Computed properties of Mg3ZnPb2S4Se2 (P1)

This crystal was built from Mg2CdS2Se (Cmc21) by replacing 25% of the Mg by Zn in an ordered pattern, then replacing Cd by Pb.

How was it computed?
GPAW relaxed the cell in PBEsol, with GPAW's PBE PAW data sets, plane waves to 550 eV, Gaussian smearing of 0.02 eV. That geometry also served for G0W0@r2SCAN (VASP).

Computing times, on virtual CPUs of a shared Intel Xeon server
Method | k-points | One run
PBEsol (GPAW) | 4×4×4 | 3 min on 4 CPUs
r2SCAN (VASP) | 4×4×4 | not given
r2SCAN-L (VASP) | 4×4×4 | not given
HSE06 (VASP) | 3×3×3 | not given
G0W0@r2SCAN (VASP) | 2×2×2 | not given
evGW0@r2SCAN (VASP) | 2×2×2 | not given
One run is the wall time to compute the 12-atom cell from scratch, at fixed geometry with those k-points, plus any analysis of its bands, orbitals and charges, which differs between methods. Semilocal runs correct the energies, forces and stresses of HSE06 (VASP) for a coarse k-mesh, and a single run's time leaves them out.

The G0W0@r2SCAN k-mesh misses a band edge, which was reached by a step of 0.19 eV along the PBEsol bands. Spin-orbit coupling is left out of the properties listed below, though the crystal holds Pb. The formation energy's elemental references include the S8 molecule. A review of the runs doubts the harmonic-mean electron mass from HSE06 (VASP) and PBEsol+U (VASP), as the result may have an error that comes from the set-up or the analysis.

Where are the atoms?
Triclinic, P1 (No. 1), with a = 6.358 Å, b = 7.454 Å, c = 7.541 Å, α = 119.4°, β = 90.0°, γ = 90.1°
Zn (0.000, 0.977, 0.644)
Mg (0.496, 0.021, 0.357), (0.995, 0.334, 0.354), (0.496, 0.669, 0.646)
S (0.361, 0.958, 0.621), (0.877, 0.042, 0.391), (0.377, 0.338, 0.378), (0.878, 0.673, 0.621)
Se (0.912, 0.275, 0.988), (0.410, 0.714, 0.001)
Pb (0.450, 0.313, 0.996), (0.949, 0.685, 0.002)

What does the calculation predict?
Band gap (eV): PBEsol gives 1.75, G0W0@r2SCAN gives 2.75
Formation energy (eV/atom): PBEsol gives −0.919
Volume per atom (Å³): PBEsol gives 25.95
Harmonic-mean electron mass (m_e): PBEsol gives 0.591

In PBEsol the gap is indirect; the valence edge is mainly S p, Se p and Pb s. The self-consistent evGW0@r2SCAN in the program VASP gives a band gap of 2.80 eV. PBEsol+U in the program VASP disagrees on the harmonic-mean electron mass, giving 1.016 m_e. The hybrid HSE06 in the program VASP disagrees on the harmonic-mean electron mass, giving 0.435 m_e. The hybrid DSH in the program VASP has no result, as it needs a permittivity, and no sound one was reached.

What is known of its stability?
At 0 K, the machine-learned potential PET-OMAD-S finds no imaginary vibration in a supercell of 24 atoms.